Computed properties of HfTiIr4Ga2 (Cmmm)

HfTiIr4Ga2 was built from TiIr2Ga (I4/mmm) by replacing 50% of the Ti by Hf in an ordered pattern.

Method
We optimised the atoms and lattice with plane-wave r2SCAN in our DFT code, keeping the symmetry. For comparison we relaxed it with the hybrid HSE06 (our DFT code), PBEsol (our DFT code) and the machine-learned potential PET-OMat-S.

Computing times, on virtual CPUs of a shared Intel Xeon server
Method | k-points | One run
r2SCAN (our DFT code) | 8×8×6 | 1.9 min on 1 CPU
r2SCAN (VASP) | 8×8×6 | not given
PBEsol (our DFT code) | 8×8×6 | 1.7 min on 1 CPU
r2SCAN+SOC (our DFT code) | 8×8×6 | 3.2 min on 2 CPUs
HSE06 (our DFT code) | 7×7×5 | 75 s on 6 CPUs
PET-OMat-S | n/a | under 1 s on 1 CPU
PBEsol+DMFT (w2dynamics) | 8×8×6 | not given
One run is the wall time to compute the 8-atom cell from scratch, at fixed geometry with those k-points, plus any analysis of its bands, orbitals and charges, which differs between methods. DMFT's k-points and times are for primitive cells, which can have fewer atoms, and one run covers its bands and all the iterations of its loop.

HSE06 tends to make a metal's bands too wide and its moments too large, so a GGA is often nearer to measurement. The density of states is a broadened average over interpolated bands, and can be 20% or more from the value at the Fermi level itself.

Structure
The crystal is orthorhombic, Cmmm (No. 65), with a = 5.846 Å, b = 6.988 Å, c = 5.857 Å. Its sites are Hf 2a (0, 0, 0); Ti 2c (0, 1/2, 1/2); Ga 2b (0, 1/2, 0), 2d (0, 0, 1/2); Ir 8m (1/4, 1/4, 0.257).

Properties
Formation energy (eV/atom): r2SCAN gives −0.868, HSE06 gives −0.990, PBEsol gives −0.785, PET-OMat-S gives −0.785
Volume per atom (Å³): r2SCAN gives 14.95, HSE06 gives 14.88, PBEsol gives 14.77, PET-OMat-S gives 15.26
Bulk modulus (GPa): r2SCAN gives 244, HSE06 gives 249, PBEsol gives 246, PET-OMat-S gives 219
Density of states within 0.4 eV of E_F (states/eV per atom): r2SCAN gives 0.24, HSE06 gives 0.19, PBEsol gives 0.26
Shear modulus (GPa): r2SCAN gives 109, HSE06 gives 120, PBEsol gives 105, PET-OMat-S gives 86
Debye temperature from elasticity (K): r2SCAN gives 355, HSE06 gives 371, PBEsol gives 348, PET-OMat-S gives 318

It has no band gap in r2SCAN. It has none in HSE06 either. Dynamical mean-field theory (PBEsol+DMFT in w2dynamics; U = 3.7 eV and J = 0.57 eV on Ti d) describes the paramagnet at 600 K. Such results depend on U and J. The paramagnet is a Fermi liquid. It has a mass enhancement of 1.0 and no large unscreened d moment.

Stability
At 0 K, PBEsol finds no imaginary vibration at the zone centre. Its r2SCAN energy of mixing from TiIr2Ga and HfIr2Ga in the I4/mmm structure is +9 meV/atom.